Crystal record: La3Fe2Ga7 (Cmmm)

The starting structure is that of La3Co2Sn7 (Cmmm), with Co replaced by Fe, and Sn replaced by Ga.

Method
VASP relaxed the atoms and the lattice in PBE, with PBE PAW potentials (Fe_pv, Ga_d, La), a 520 eV cutoff, Gaussian smearing of 0.1 eV and 6×6×1 k-points along the computed cell's own vectors. The spins are collinear and spin–orbit coupling is left out, so no moment has an orbital part. An atom's moment is the part within a sphere round it, so the atoms' moments needn't add up to the cell's. In a test, such moments on V to Ni lay typically 0.2 to 0.4 μB from measured ordered moments. In a test, a search of spin orders like the one below ended with antiparallel spins for three in four known antiferromagnets, and with parallel ones for seven in eight ferromagnets.

Computing times, on virtual CPUs of a shared Intel Xeon server
Method | k-points | Work | Runs | Total CPU time
PBE (VASP) | 6×6×1 | 1 cell of 24 atoms, relaxed | 11 | 25 h
A total includes any relaxation, mostly from another method's geometry, and further runs for band edges, spin states, other properties or references, whose cells and meshes can differ.

The PBE formation energy is against the pure elements, each relaxed by the same method, and has no fitted corrections. In a test on known compounds, such values lay typically 0.05 eV per atom from measured enthalpies, and over 0.18 in one case of ten. It doesn't show whether the crystal is stable against other compounds.

Results
Property | Method and value
Net spin moment of the 24-atom cell | PBE gives 0.01 μB
Formation energy | PBE gives −0.427 eV/atom
Volume | PBE gives 21.22 Å³ per atom

In PBE the state given has antiparallel spins that cancel, and no gap or one of under 0.1 eV. Its spins started with sizes of 3 μB on Fe. The cell was doubled to hold this order. The crystal was first relaxed from a start with parallel spins, and two other patterns of signs were then tried at that geometry. The lower lay 10 meV per atom of Fe below the first state, so it was relaxed in its turn and is the one given. The first had parallel spins, with a net moment of 7.24 μB for this cell. So small a difference leaves the true order open. The relaxation kept the symmetry of the atoms and their starting spins. Any distortions of under 0.02 Å were then averaged out.

Structure
The crystal is orthorhombic (Cmmm). Its 24-atom cell in extended XYZ format, in Å:
24
Lattice="4.3711 0 0 0 0 4.4005 0 -26.471 0" pbc="T T T"
Fe 0 -3.427 2.2
Fe 2.186 -9.808 2.2
Fe 2.186 -16.663 2.2
Fe 0 -23.044 2.2
Ga 0 -5.877 2.2
Ga 2.186 -7.358 2.2
Ga 0 -2.315 0
Ga 2.186 0 0
Ga 2.186 -10.921 0
Ga 0 -10.926 2.2
Ga 2.186 -2.31 2.2
Ga 2.186 -19.113 2.2
Ga 0 -20.594 2.2
Ga 2.186 -15.55 0
Ga 0 -13.235 0
Ga 0 -24.156 0
Ga 2.186 -24.161 2.2
Ga 0 -15.545 2.2
La 0 0 2.2
La 2.186 -4.759 0
La 0 -8.476 0
La 2.186 -13.235 2.2
La 0 -17.995 0
La 2.186 -21.712 0

Spin moments in μB, in the same order of atoms:
PBE: 1.92 1.92 −1.92 −1.92 −0.01 −0.01 −0.03 0.00 −0.03 −0.03 −0.03 0.01 0.01 0.03 0.00 0.03 0.03 0.03 0.00 −0.01 −0.01 0.00 0.01 0.01